Relaxed structures: Co8Al

Films of Co8Al were cut with (100), (110) or (101) faces. Each has the bulk's composition, and bare surfaces. Indices refer to the conventional cell of the ordered crystal (I4/mmm). On the cubic axes of the simpler crystal in which Al and Co aren't told apart, (100) is of the type {110}, (110) is of the type {100} and (101) is of the type {311}. The in-plane lattice was held at the bulk's, and all atoms relaxed.

The (100) surface of Co8Al (I4/mmm), 11.1 Å film, spin-polarized, relaxed in r2SCAN:
27
Lattice="7.509 0 0 0 3.5389 0 0 0 22.9734" pbc="T T F"
Co 0 0 6.6
Co 2.462 0 6.674
Co 5.047 0 6.674
Co 1.205 1.769 7.671
Co 6.304 1.769 7.671
Al 3.754 1.769 7.765
Co 0 0 8.927
Co 2.447 0 9.047
Co 5.062 0 9.047
Co 1.286 1.769 10.178
Co 6.223 1.769 10.178
Co 3.754 1.769 10.292
Al 0 0 11.487
Co 2.542 0 11.487
Co 4.967 0 11.487
Co 3.754 1.769 12.682
Co 1.286 1.769 12.795
Co 6.223 1.769 12.795
Co 2.447 0 13.927
Co 5.062 0 13.927
Co 0 0 14.046
Al 3.754 1.769 15.209
Co 1.205 1.769 15.303
Co 6.304 1.769 15.303
Co 2.462 0 16.3
Co 5.047 0 16.3
Co 0 0 16.373

The (100) surface of Co8Al (I4/mmm), 11.1 Å film, spin-polarized, relaxed in PBEsol:
27
Lattice="7.4171 0 0 0 3.4784 0 0 0 22.9734" pbc="T T F"
Co 0 0 6.641
Co 2.42 0 6.668
Co 4.997 0 6.668
Co 1.206 1.739 7.7
Co 6.211 1.739 7.7
Al 3.709 1.739 7.776
Co 0 0 8.965
Co 2.426 0 9.056
Co 4.992 0 9.056
Co 1.275 1.739 10.201
Co 6.142 1.739 10.201
Co 3.709 1.739 10.292
Al 0 0 11.487
Co 2.52 0 11.487
Co 4.898 0 11.487
Co 3.709 1.739 12.681
Co 1.275 1.739 12.772
Co 6.142 1.739 12.772
Co 2.426 0 13.917
Co 4.992 0 13.917
Co 0 0 14.009
Al 3.709 1.739 15.198
Co 1.206 1.739 15.273
Co 6.211 1.739 15.273
Co 0 0 16.332
Co 2.42 0 16.305
Co 4.997 0 16.305

The (110) surface of Co8Al (I4/mmm), 10.5 Å film, spin-polarized, relaxed in r2SCAN:
18
Lattice="3.5389 0 0 -1.7695 5.3096 0 0 0 21.86" pbc="T T F"
Co 0 0 6.541
Co 1.769 1.772 6.536
Co 0 3.538 6.536
Al 1.769 0 8.296
Co 0 1.825 8.262
Co 1.769 3.485 8.262
Co 0 0 10.088
Co 1.769 1.802 10.074
Co 0 3.507 10.074
Co 1.769 0 11.772
Co 0 1.802 11.786
Co 1.769 3.507 11.786
Al 0 0 13.564
Co 1.769 1.825 13.598
Co 0 3.485 13.598
Co 1.769 0 15.319
Co 0 1.772 15.324
Co 1.769 3.538 15.324

The (110) surface of Co8Al (I4/mmm), 10.5 Å film, spin-polarized, relaxed in PBEsol:
18
Lattice="3.4784 0 0 -1.7392 5.2447 0 0 0 21.86" pbc="T T F"
Co 0 0 6.576
Co 1.739 1.757 6.574
Co 0 3.488 6.574
Al 1.739 0 8.35
Co 0 1.801 8.275
Co 1.739 3.443 8.275
Co 0 0 10.126
Co 1.739 1.785 10.089
Co 0 3.46 10.089
Co 1.739 0 11.734
Co 0 1.785 11.771
Co 1.739 3.46 11.771
Al 0 0 13.51
Co 1.739 1.801 13.585
Co 0 3.443 13.585
Co 1.739 0 15.284
Co 0 1.757 15.286
Co 1.739 3.488 15.286

The (101) surface of Co8Al (I4/mmm), 9.4 Å film, spin-polarized, relaxed in r2SCAN:
27
Lattice="5.5967 -0.0025 0 -0.5569 5.5689 0 0 0 21.4365" pbc="T T F"
Co 1.207 0.608 6.599
Co 2.725 2.598 6.587
Co 4.554 4.305 6.599
Al 4.465 1.022 7.357
Co 0.596 2.865 7.529
Co 2.248 4.69 7.529
Co 2.235 1.317 8.583
Co 3.951 3.212 8.583
Co 0.038 5.03 8.618
Co 1.666 3.556 9.623
Co 0.077 1.667 9.656
Co 3.388 5.324 9.656
Co 1.669 0.119 10.718
Al 3.378 2.006 10.718
Co 5.087 3.894 10.718
Co 5.089 0.457 11.814
Co 1.082 2.348 11.781
Co 2.811 4.257 11.781
Co 0.564 4.554 12.818
Co 2.805 0.801 12.854
Co 4.521 2.696 12.854
Co 0.563 1.15 13.907
Co 3.951 4.892 13.907
Al 2.291 2.99 14.079
Co 4.031 1.415 14.849
Co -0.048 3.407 14.838
Co 1.645 5.277 14.838

The (101) surface of Co8Al (I4/mmm), 9.4 Å film, spin-polarized, relaxed in PBEsol:
27
Lattice="5.5256 0 0 -0.5474 5.4984 0 0 0 21.4365" pbc="T T F"
Co 1.216 0.604 6.647
Co 2.692 2.565 6.637
Co 4.497 4.228 6.647
Al 4.417 1.004 7.422
Co 0.594 2.83 7.555
Co 2.221 4.627 7.555
Co 2.201 1.307 8.62
Co 3.895 3.179 8.62
Co 0.029 4.977 8.64
Co 1.642 3.516 9.629
Co 0.076 1.648 9.673
Co 3.345 5.259 9.673
Co 1.647 0.118 10.718
Al 3.336 1.983 10.718
Co 5.024 3.847 10.718
Co 5.03 0.449 11.808
Co 1.07 2.317 11.763
Co 2.779 4.204 11.763
Co 2.777 0.786 12.816
Co 4.471 2.658 12.816
Co 0.57 4.487 12.796
Co 0.552 1.135 13.882
Co 3.903 4.837 13.882
Al 2.255 2.961 14.015
Co 3.98 1.4 14.799
Co -0.07 3.361 14.789
Co 1.627 5.235 14.789
